Crystal record: Lu4FeIn6Ga6 (Im-3m)

The starting structure is that of Lu4NiGa12 (Im-3m), with Ni replaced by Fe, and the Ga on one of its sites replaced by In.

Method
VASP relaxed the atoms and the lattice in PBE, with PBE PAW potentials (Fe_pv, Ga_d, In_d, Lu_3), a 520 eV cutoff, Gaussian smearing of 0.1 eV and 4×4×4 k-points along the computed cell's own vectors. The spins are collinear and spin–orbit coupling is left out, so no moment has an orbital part. An atom's moment is the part within a sphere round it, so the atoms' moments needn't add up to the cell's. In a test, such moments on V to Ni lay typically 0.2 to 0.4 μB from measured ordered moments.

Computing times, on virtual CPUs of a shared server
Method | k-points | Work | Runs | Total CPU time
PBE (VASP) | 4×4×4 | 1 cell of 17 atoms, relaxed | 2 | 49 min
A total includes any relaxation, mostly from another method's geometry, and further runs for band edges, spin states, other properties or references, whose cells and meshes can differ.

The PBE formation energy is against the pure elements, each relaxed by the same method, and has no fitted corrections. In a test on known compounds, such values lay typically 0.05 eV per atom from measured enthalpies, and over 0.18 in one case of ten. It doesn't show whether the crystal is stable against other compounds.

Structure
The crystal is cubic, Im-3m (No. 229), with a = 8.930 Å. These and the sites are of the conventional cell, and the computed one has 17 atoms.

Element | Site | Position | Spin moment in PBE (μB)
Fe | 2a | 0, 0, 0 | 1.47
Ga | 12e | 0, 0, 0.2698 | −0.02
In | 12d | 0, 1/4, 1/2 | 0.00
Lu | 8c | 1/4, 1/4, 1/4 | 0.01

Results
Property | Method and value
Net spin moment of the 17-atom cell | PBE gives 1.45 μB
Formation energy | PBE gives −0.333 eV/atom
Volume | PBE gives 20.95 Å³ per atom

In PBE the state given has parallel spins, and no gap or one of under 0.1 eV. Its spins started with sizes of 3 μB on Fe. The crystal was relaxed from a start with parallel spins. No other order was tried, so the true one is left open. The relaxation kept the symmetry of the atoms and their starting spins. Any distortions of under 0.02 Å were then averaged out.